Relaxed structures: Mg2YAu

One point defect at a time was put into Mg2YAu: Y-on-Mg antisite (next to 4 Mg and 4 Y); Y vacancy; Mg-on-Y antisite. The perfect cell has 32 atoms. Its lattice was held, and the atoms relaxed.

Mg2YAu (F-43m), relaxed in r2SCAN (VASP):
{"group": "F-43m", "cell": {"a": 6.984}, "sites": [["Au", "4c", 0.25, 0.25, 0.25], ["Mg", "4b", 0, 0, 0.5], ["Mg", "4d", 0.25, 0.25, 0.75], ["Y", "4a", 0, 0, 0]]}

Mg2YAu (F-43m), relaxed in PBEsol (VASP):
{"group": "F-43m", "cell": {"a": 6.932}, "sites": [["Au", "4c", 0.25, 0.25, 0.25], ["Mg", "4b", 0, 0, 0.5], ["Mg", "4d", 0.25, 0.25, 0.75], ["Y", "4a", 0, 0, 0]]}

A neutral Y-on-Mg antisite (next to 4 Mg and 4 Y) in Mg2YAu (F-43m), 32-atom cell, relaxed in r2SCAN (VASP):
{"group": "F-43m", "cell": {"a": 13.969}, "sites": [["Au", "4a", 0, 0, 0], ["Au", "4b", 0, 0, 0.5], ["Au", "24g", 0.0049, 0.25, 0.75], ["Mg", "4c", 0.25, 0.25, 0.25], ["Mg", "16e", 0.1204, 0.1204, 0.8796], ["Mg", "16e", 0.1262, 0.1262, 0.3738], ["Mg", "24f", 0, 0, 0.2495], ["Y", "4d", 0.25, 0.25, 0.75], ["Y", "16e", 0.122, 0.122, 0.622], ["Y", "16e", 0.1263, 0.1263, 0.1263]]}

A neutral Y-on-Mg antisite (next to 4 Mg and 4 Y) in Mg2YAu (F-43m), 32-atom cell, relaxed in PBEsol (VASP):
{"group": "F-43m", "cell": {"a": 13.864}, "sites": [["Au", "4a", 0, 0, 0], ["Au", "4b", 0, 0, 0.5], ["Au", "24g", 0.0039, 0.25, 0.75], ["Mg", "4c", 0.25, 0.25, 0.25], ["Mg", "16e", 0.1208, 0.1208, 0.8792], ["Mg", "16e", 0.1261, 0.1261, 0.3739], ["Mg", "24f", 0, 0, 0.25], ["Y", "4d", 0.25, 0.25, 0.75], ["Y", "16e", 0.1228, 0.1228, 0.6228], ["Y", "16e", 0.1261, 0.1261, 0.1261]]}

A neutral Y vacancy in Mg2YAu (F-43m), 32-atom cell, relaxed in r2SCAN (VASP):
{"group": "F-43m", "cell": {"a": 13.969}, "sites": [["Au", "16e", 0.1218, 0.1218, 0.3782], ["Au", "16e", 0.1259, 0.1259, 0.8741], ["Mg", "4c", 0.25, 0.25, 0.25], ["Mg", "4d", 0.25, 0.25, 0.75], ["Mg", "16e", 0.08, 0.08, 0.08], ["Mg", "16e", 0.1299, 0.1299, 0.6299], ["Mg", "24f", 0, 0, 0.2602], ["Y", "4b", 0, 0, 0.5], ["Y", "24g", 0.0154, 0.25, 0.25]]}

A neutral Y vacancy in Mg2YAu (F-43m), 32-atom cell, relaxed in PBEsol (VASP):
{"group": "F-43m", "cell": {"a": 13.864}, "sites": [["Au", "16e", 0.122, 0.122, 0.378], ["Au", "16e", 0.1264, 0.1264, 0.8736], ["Mg", "4c", 0.25, 0.25, 0.25], ["Mg", "4d", 0.25, 0.25, 0.75], ["Mg", "16e", 0.0812, 0.0812, 0.0812], ["Mg", "16e", 0.1298, 0.1298, 0.6298], ["Mg", "24f", 0, 0, 0.2602], ["Y", "4b", 0, 0, 0.5], ["Y", "24g", 0.0148, 0.25, 0.25]]}

A neutral Mg-on-Y antisite in Mg2YAu (F-43m), 32-atom cell, relaxed in r2SCAN (VASP):
{"group": "F-43m", "cell": {"a": 13.969}, "sites": [["Au", "16e", 0.1222, 0.1222, 0.8778], ["Au", "16e", 0.1238, 0.1238, 0.3762], ["Mg", "4a", 0, 0, 0], ["Mg", "4c", 0.25, 0.25, 0.25], ["Mg", "4d", 0.25, 0.25, 0.75], ["Mg", "16e", 0.1163, 0.1163, 0.1163], ["Mg", "16e", 0.1255, 0.1255, 0.6255], ["Mg", "24f", 0, 0, 0.2521], ["Y", "4b", 0, 0, 0.5], ["Y", "24g", 0.0033, 0.25, 0.25]]}

A neutral Mg-on-Y antisite in Mg2YAu (F-43m), 32-atom cell, relaxed in PBEsol (VASP):
{"group": "F-43m", "cell": {"a": 13.864}, "sites": [["Au", "16e", 0.1232, 0.1232, 0.8768], ["Au", "16e", 0.1242, 0.1242, 0.3758], ["Mg", "4a", 0, 0, 0], ["Mg", "4c", 0.25, 0.25, 0.25], ["Mg", "4d", 0.25, 0.25, 0.75], ["Mg", "16e", 0.1175, 0.1175, 0.1175], ["Mg", "16e", 0.1255, 0.1255, 0.6255], ["Mg", "24f", 0, 0, 0.2522], ["Y", "4b", 0, 0, 0.5], ["Y", "24g", 0.0029, 0.25, 0.25]]}
